Sr2IrSnO6 (P4/mmm)

This crystal was built from Sr2RuSnO6 (P4/mmm; itself made from SrRuO3 by substitution) by replacing Ru by Ir.

Method
The geometry is from PBEsol (VASP, 520 eV cutoff) under symmetry constraints. Single-point runs followed with r2SCAN (VASP). Values from the machine-learned potential SevenNet-0 follow a separate relaxation.

Computing times, on virtual CPUs of a shared server
Method | k-points | One run
PBEsol (VASP) | 8×8×4 | 4.4 min on 2 CPUs
r2SCAN (VASP) | 8×8×4 | 6.5 min on 4 CPUs
SevenNet-0 | n/a | under 1 s on 1 CPU
One run is the wall time to compute the 10-atom cell from scratch, at fixed geometry with those k-points, plus any analysis of its bands, orbitals and charges, which differs between methods.

A machine-learned potential finds that this structure, once disturbed, distorts and gains at least 67 meV per atom. The density of states is a broadened average over interpolated bands, and can be 20% or more from the value at the Fermi level itself. PBEsol often misses the gap of magnetic compounds like this one. The spins were started parallel, and another order may lie lower.

Structure
The crystal is tetragonal (P4/mmm). Its primitive cell in fractional coordinates:
a, b, c = 3.982, 3.982, 8.113 Å; α, β, γ = 90°, 90°, 90°
O 0.5 0 0
O 0 0.5 0
O 0 0 0.7468
O 0.5 0 0.5
O 0 0.5 0.5
O 0 0 0.2532
Sr 0.5 0.5 0.7417
Sr 0.5 0.5 0.2583
Ir 0 0 0.5
Sn 0 0 0

Properties
Property | PBEsol | SevenNet-0 | r2SCAN
Formation energy (eV/atom) | −1.941 | −1.868 | n/a
Spin moment per atom (μB) | 0.05 | n/a | 0.10
Volume per atom (Å³) | 12.87 | 13.35 | n/a
Bulk modulus (GPa) | n/a | 145 | n/a
Density of states at E_F (states/eV per atom) | 0.40 | n/a | 0.22

It has no band gap in PBEsol, and the states at the Fermi level are mainly Ir d and O p.

Stability
At 0 K, SevenNet-0 finds it unstable, with imaginary vibration at the zone centre (down to 77i cm⁻¹).